Tetragonal Sr4Pd4Au4As4Bi3Sb from first principles

Sr4Pd4Au4As4Bi3Sb was derived from SrPdCuAsSb (P4/nmm) by replacing Cu by Au, then replacing 75% of the Sb by Bi in an ordered pattern.

Structure relaxed by r2SCAN in our DFT code. Relaxed separately: the hybrid HSE06 (our DFT code), PBEsol (our DFT code) and the machine-learned potential SevenNet-0.

Computing times, on virtual CPUs of a shared AMD EPYC server
Method | k-points | One run
r2SCAN (our DFT code) | 5×5×5 | 2.5 min on 2 CPUs
r2SCAN (VASP) | 5×5×5 | not given
PBEsol (our DFT code) | 5×5×5 | 2.8 min on 1 CPU
v2-sregTM (VASP) | 5×5×5 | not given
r2SCAN+SOC (our DFT code) | 5×5×5 | 2 min on 8 CPUs
HSE06 (our DFT code) | 5×5×5 | 95 s on 16 CPUs
HSEsol (our DFT code) | 5×5×5 | 95 s on 16 CPUs
SevenNet-0 | n/a | under 1 s on 1 CPU
One run is the wall time to compute the 20-atom cell from scratch, at fixed geometry with those k-points, plus any analysis of its bands, orbitals and charges, which differs between methods.

HSE06 tends to make a metal's bands too wide and its moments too large, so a GGA is often nearer to measurement. The density of states is a broadened average over interpolated bands, and can be 20% or more from the value at the Fermi level itself. The k-mesh alone can make changes of about 3% in the density of states, so its trend here is hardly resolved.

data_Sr4Pd4Au4As4Bi3Sb
_symmetry_space_group_name_H-M 'I4mm'
_symmetry_Int_Tables_number 107
_cell_length_a 6.715
_cell_length_b 6.715
_cell_length_c 21.101
_cell_angle_alpha 90
_cell_angle_beta 90
_cell_angle_gamma 90
loop_
_atom_site_label
_atom_site_fract_x
_atom_site_fract_y
_atom_site_fract_z
Au1 0 0.5 0.0525
Au2 0 0 0.4449
Au3 0 0 0.9455
As1 0.2497 0.2497 0.4996
Sr1 0 0.5 0.3794
Sr2 0 0 0.6195
Sr3 0 0 0.1189
Pd1 0.2653 0.2653 0.2521
Bi1 0 0.5 0.1861
Bi2 0 0 0.31
Sb1 0 0 0.8184

Method | Formation energy (eV/atom) | Volume per atom (Å³) | Density of states within 0.4 eV of E_F (states/eV per atom)
r2SCAN | −0.619 | 23.79 | 0.41
HSE06 | −0.643 | 23.69 | 0.35
PBEsol | −0.583 | 23.18 | 0.41
SevenNet-0 | −0.559 | 24.73 | n/a

It has no band gap in r2SCAN. It has none in HSE06 or HSEsol either.

At 0 K, SevenNet-0 finds it unstable, with imaginary vibration at the zone centre (down to 27i cm⁻¹).